Relaxed structures: Na3Ba3AsSb2

In Na3Ba3AsSb2, a fraction x of the Ba atoms was replaced by Sr. Every composition used one cell of 9 atoms with 3 of these sites, and the atoms and the lattice relaxed.

Na3Ba3AsSb2 (P-62m), relaxed in PBEsol (VASP):
{"group": "P-62m", "cell": {"a": 8.314, "c": 4.933}, "sites": [["As", "1b", 0, 0, 0.5], ["Ba", "3g", 0, 0.5986, 0.5], ["Na", "3f", 0, 0.2361, 0], ["Sb", "2c", "1/3", "2/3", 0]]}

Na3Ba3AsSb2 (P-62m), relaxed in r2SCAN (VASP):
{"group": "P-62m", "cell": {"a": 8.419, "c": 4.981}, "sites": [["As", "1b", 0, 0, 0.5], ["Ba", "3g", 0, 0.5986, 0.5], ["Na", "3f", 0, 0.2339, 0], ["Sb", "2c", "1/3", "2/3", 0]]}

Na3Ba3AsSb2 (P-62m), relaxed in MS0 (VASP):
{"group": "P-62m", "cell": {"a": 8.427, "c": 4.961}, "sites": [["As", "1b", 0, 0, 0.5], ["Ba", "3g", 0, 0.6017, 0.5], ["Na", "3f", 0, 0.2393, 0], ["Sb", "2c", "1/3", "2/3", 0]]}

Na3Ba2SrAsSb2 (Amm2), relaxed in PBEsol (VASP):
{"group": "Amm2", "cell": {"a": 4.871, "b": 14.142, "c": 8.297}, "sites": [["As", "2b", 0.5, 0, 0.9926], ["Ba", "4e", 0.5, 0.2017, 0.2026], ["Na", "2a", 0, 0, 0.2347], ["Na", "4d", 0, 0.117, 0.8806], ["Sb", "4d", 0, 0.162, 0.5025], ["Sr", "2b", 0.5, 0, 0.6013]]}

Na3Ba2SrAsSb2 (Amm2), relaxed in MS0 (VASP):
{"group": "Amm2", "cell": {"a": 4.919, "b": 14.326, "c": 8.384}, "sites": [["As", "2b", 0.5, 0, 0.9922], ["Ba", "4e", 0.5, 0.2007, 0.2009], ["Na", "2a", 0, 0, 0.2391], ["Na", "4d", 0, 0.1161, 0.8799], ["Sb", "4d", 0, 0.1621, 0.5021], ["Sr", "2b", 0.5, 0, 0.603]]}

Na3BaSr2AsSb2 (Amm2), relaxed in PBEsol (VASP):
{"group": "Amm2", "cell": {"a": 4.808, "b": 14.246, "c": 8.075}, "sites": [["As", "2b", 0.5, 0, 0.9923], ["Ba", "2b", 0.5, 0, 0.4062], ["Na", "2a", 0, 0, 0.7646], ["Na", "4d", 0, 0.1175, 0.1156], ["Sb", "4d", 0, 0.171, 0.5024], ["Sr", "4e", 0.5, 0.2007, 0.8005]]}

Na3BaSr2AsSb2 (Amm2), relaxed in r2SCAN (VASP):
{"group": "Amm2", "cell": {"a": 4.849, "b": 14.395, "c": 8.158}, "sites": [["As", "2b", 0.5, 0, 0.9913], ["Ba", "2b", 0.5, 0, 0.4059], ["Na", "2a", 0, 0, 0.7648], ["Na", "4d", 0, 0.1172, 0.1151], ["Sb", "4d", 0, 0.1714, 0.5027], ["Sr", "4e", 0.5, 0.2002, 0.8012]]}

Na3BaSr2AsSb2 (Amm2), relaxed in MS0 (VASP):
{"group": "Amm2", "cell": {"a": 4.859, "b": 14.406, "c": 8.146}, "sites": [["As", "2b", 0.5, 0, 0.9919], ["Ba", "2b", 0.5, 0, 0.4049], ["Na", "2a", 0, 0, 0.7671], ["Na", "4d", 0, 0.1185, 0.1147], ["Sb", "4d", 0, 0.171, 0.5022], ["Sr", "4e", 0.5, 0.1998, 0.8012]]}

Na3Sr3AsSb2 (P-62m), relaxed in PBEsol (VASP):
{"group": "P-62m", "cell": {"a": 8.07, "c": 4.742}, "sites": [["As", "1b", 0, 0, 0.5], ["Na", "3f", 0, 0.2342, 0], ["Sb", "2c", "1/3", "2/3", 0], ["Sr", "3g", 0, 0.597, 0.5]]}

Na3Sr3AsSb2 (P-62m), relaxed in MS0 (VASP):
{"group": "P-62m", "cell": {"a": 8.145, "c": 4.8}, "sites": [["As", "1b", 0, 0, 0.5], ["Na", "3f", 0, 0.2332, 0], ["Sb", "2c", "1/3", "2/3", 0], ["Sr", "3g", 0, 0.5985, 0.5]]}
